Relaxed structures: CePtIn

One point defect at a time was put into CePtIn: In vacancy; Pt vacancy (next to 6 Ce and 3 In); In-on-Pt antisite (next to 6 Ce and 3 In). The perfect cell has 27 atoms. Its lattice was held, and the atoms relaxed.

CePtIn (P-62m), relaxed in PBEsol:
{"group": "P-62m", "cell": {"a": 7.489, "c": 4.058}, "sites": [["Ce", "3g", 0, 0.4125, 0.5], ["In", "3f", 0, 0.7484, 0], ["Pt", "1b", 0, 0, 0.5], ["Pt", "2c", "1/3", "2/3", 0]]}

CePtIn (P-62m), relaxed in r2SCAN:
{"group": "P-62m", "cell": {"a": 7.567, "c": 4.088}, "sites": [["Ce", "3f", 0, 0.5873, 0], ["In", "3g", 0, 0.2508, 0.5], ["Pt", "1a", 0, 0, 0], ["Pt", "2d", "1/3", "2/3", 0.5]]}

A neutral In-on-Pt antisite (next to 6 Ce and 3 In) in CePtIn (P-62m), 27-atom cell, spin-polarized, relaxed in PBEsol:
{"group": "R3", "cell": {"a": 12.971, "c": 12.174}, "sites": [["Ce", "9b", 0.1905, 0.7264, 0.3417], ["Ce", "9b", 0.1918, 0.7265, 0.9909], ["Ce", "9b", 0.1949, 0.1363, 0.0005], ["In", "3a", 0, 0, 0.5001], ["In", "9b", 0.0817, 0.5, 0.8319], ["In", "9b", 0.0822, 0.4995, 0.1685], ["In", "9b", 0.0828, 0.2486, 0.8332], ["Pt", "3a", 0, 0, 0.165], ["Pt", "3a", 0, 0, 0.834], ["Pt", "9b", 0.0002, 0.6684, 0.5001], ["Pt", "9b", 0.0003, 0.3324, 0.3334]]}
